Relaxed structures: GaBNP

Biaxial strain was applied to GaBNP in the (0001) plane. Positive strain is tensile. Indices refer to the conventional cell of the ordered crystal (P3m1). The atoms and the rest of the lattice relaxed, so that the only stress is the imposed one.

GaBNP (P3m1), -3% biaxial strain in the (0001) plane, relaxed in PBEsol (Quantum ESPRESSO):
{"group": "P3m1", "cell": {"a": 3.084, "c": 5.391}, "sites": [["B", "1a", 0, 0, 0.4575], ["Ga", "1b", "1/3", "2/3", 0.0297], ["N", "1a", 0, 0, 0.1666], ["P", "1b", "1/3", "2/3", 0.5963]]}

GaBNP (P3m1), -3% biaxial strain in the (0001) plane, relaxed in r2SCAN (VASP):
{"group": "P3m1", "cell": {"a": 3.094, "c": 5.395}, "sites": [["B", "1a", 0, 0, 0.4582], ["Ga", "1b", "1/3", "2/3", 0.0301], ["N", "1a", 0, 0, 0.1657], ["P", "1b", "1/3", "2/3", 0.596]]}

GaBNP (P3m1), -1.5% biaxial strain in the (0001) plane, relaxed in PBEsol (Quantum ESPRESSO):
{"group": "P3m1", "cell": {"a": 3.132, "c": 5.371}, "sites": [["B", "1a", 0, 0, 0.4579], ["Ga", "1b", "1/3", "2/3", 0.0313], ["N", "1a", 0, 0, 0.1651], ["P", "1b", "1/3", "2/3", 0.5956]]}

GaBNP (P3m1), -1.5% biaxial strain in the (0001) plane, relaxed in r2SCAN (VASP):
{"group": "P3m1", "cell": {"a": 3.142, "c": 5.377}, "sites": [["B", "1a", 0, 0, 0.4585], ["Ga", "1b", "1/3", "2/3", 0.0317], ["N", "1a", 0, 0, 0.1643], ["P", "1b", "1/3", "2/3", 0.5955]]}

GaBNP (P3m1), +1.5% biaxial strain in the (0001) plane, relaxed in PBEsol (Quantum ESPRESSO):
{"group": "P3m1", "cell": {"a": 3.227, "c": 5.334}, "sites": [["B", "1a", 0, 0, 0.4584], ["Ga", "1b", "1/3", "2/3", 0.0343], ["N", "1a", 0, 0, 0.1627], ["P", "1b", "1/3", "2/3", 0.5946]]}

GaBNP (P3m1), +1.5% biaxial strain in the (0001) plane, relaxed in r2SCAN (VASP):
{"group": "P3m1", "cell": {"a": 3.238, "c": 5.344}, "sites": [["B", "1a", 0, 0, 0.4587], ["Ga", "1b", "1/3", "2/3", 0.0343], ["N", "1a", 0, 0, 0.1621], ["P", "1b", "1/3", "2/3", 0.5949]]}

GaBNP (P3m1), +3% biaxial strain in the (0001) plane, relaxed in PBEsol (Quantum ESPRESSO):
{"group": "P3m1", "cell": {"a": 3.275, "c": 5.317}, "sites": [["B", "1a", 0, 0, 0.4585], ["Ga", "1b", "1/3", "2/3", 0.0356], ["N", "1a", 0, 0, 0.1618], ["P", "1b", "1/3", "2/3", 0.5942]]}

GaBNP (P3m1), +3% biaxial strain in the (0001) plane, relaxed in r2SCAN (VASP):
{"group": "P3m1", "cell": {"a": 3.286, "c": 5.327}, "sites": [["B", "1a", 0, 0, 0.4586], ["Ga", "1b", "1/3", "2/3", 0.0355], ["N", "1a", 0, 0, 0.1613], ["P", "1b", "1/3", "2/3", 0.5946]]}

GaBNP (P3m1), +3% biaxial strain in the (0001) plane, other dimensions held, relaxed in PBEsol (Quantum ESPRESSO):
{"group": "P3m1", "cell": {"a": 3.275, "c": 5.352}, "sites": [["B", "1a", 0, 0, 0.458], ["Ga", "1b", "1/3", "2/3", 0.0355], ["N", "1a", 0, 0, 0.1625], ["P", "1b", "1/3", "2/3", 0.594]]}

GaBNP (P3m1), +3% biaxial strain in the (0001) plane, other dimensions held, relaxed in r2SCAN (VASP):
{"group": "P3m1", "cell": {"a": 3.286, "c": 5.36}, "sites": [["B", "1a", 0, 0, 0.4583], ["Ga", "1b", "1/3", "2/3", 0.0354], ["N", "1a", 0, 0, 0.162], ["P", "1b", "1/3", "2/3", 0.5944]]}
